Mg2ZnHgTe4 (Amm2)

This crystal was derived from MgHgTe2 (Pmn21) by replacing 50% of the Hg by Zn in an ordered pattern, then rearranging the Mg and Hg atoms into a pattern of space group Amm2.

Structure relaxed by HSE06 in the program VASP. Relaxed separately: r2SCAN (VASP) and the machine-learned potential PET-MAD-S 1.6.

Computing times, on virtual CPUs of a shared AMD EPYC server
Method | k-points | One run
HSE06 (VASP) | 2×2×2 | 6 min on 12 CPUs
r2SCAN (VASP) | 3×3×3 | 4.6 min on 6 CPUs
mBJ (VASP) | 3×3×3 | 9.7 min on 1 CPU
revM11 (VASP) | 2×2×2 | 8.7 min on 12 CPUs
PET-MAD-S 1.6 | n/a | under 1 s on 1 CPU
One run is the wall time to compute the 16-atom cell from scratch, at fixed geometry with those k-points, plus any analysis of its bands, orbitals and charges, which differs between methods. Semilocal runs correct the energies, forces and stresses of HSE06 (VASP) for a coarse k-mesh, and a single run's time leaves them out.

Spin-orbit coupling is left out of the properties listed below, though the crystal holds Hg and Te. The HSE06 k-mesh is coarse, which can put its gap about 0.05 eV off.

data_Mg2ZnHgTe4
_symmetry_space_group_name_H-M 'Amm2'
_symmetry_Int_Tables_number 38
_cell_length_a 9.082
_cell_length_b 9.024
_cell_length_c 12.827
_cell_angle_alpha 90
_cell_angle_beta 90
_cell_angle_gamma 90
loop_
_atom_site_label
_atom_site_fract_x
_atom_site_fract_y
_atom_site_fract_z
Mg1 0.5 0.2479 0.2497
Mg2 0.2434 0 0.0015
Hg1 0.2431 0 0.5
Te1 0.2419 0.2538 0.3698
Te2 0 0 0.1351
Te3 0 0 0.6375
Te4 0.5 0 0.121
Te5 0.5 0 0.6255
Zn1 0 0.2486 0.2515

Property | HSE06 | r2SCAN | PET-MAD-S 1.6
Band gap (eV) | 1.55 | 1.13 | n/a
Formation energy (eV/atom) | −0.729 | −0.705 | −0.737
Volume per atom (Å³) | 32.85 | 32.79 | 32.76
Bulk modulus (GPa) | n/a | n/a | 39

In HSE06 the gap is direct in this ordered cell; the valence edge is mainly Te p; the conduction edge is mainly Hg s and Te s. revM11 typically makes a semiconductor's gap 4.3 eV too wide. The hybrid revM11 in the program VASP disagrees on the band gap, giving 5.56 eV. PBEsol in the program VASP disagrees on the band gap, giving 0.73 eV.

At 0 K, PET-MAD-S 1.6 finds no imaginary vibration in a supercell of 64 atoms.